Relaxed structures: Ba

In pure Ba, every Ba atom was replaced by Sr or Zr. Each began in the structure of Ba, and the atoms and the lattice relaxed within its symmetry.

Ba (Im-3m), relaxed in SCAN (GPAW):
{"group": "Im-3m", "cell": {"a": 5.059}, "sites": [["Ba", "2a", 0, 0, 0]]}

Ba (Im-3m), relaxed in optB88-vdW (CP2K):
{"group": "Im-3m", "cell": {"a": 4.932}, "sites": [["Ba", "2a", 0, 0, 0]]}

Zr (Im-3m), unstable to distortion according to a learned potential, relaxed in SCAN (GPAW):
{"group": "Im-3m", "cell": {"a": 3.567}, "sites": [["Zr", "2a", 0, 0, 0]]}

Zr (Im-3m), unstable to distortion according to a learned potential, relaxed in optB88-vdW (CP2K):
{"group": "Im-3m", "cell": {"a": 3.564}, "sites": [["Zr", "2a", 0, 0, 0]]}
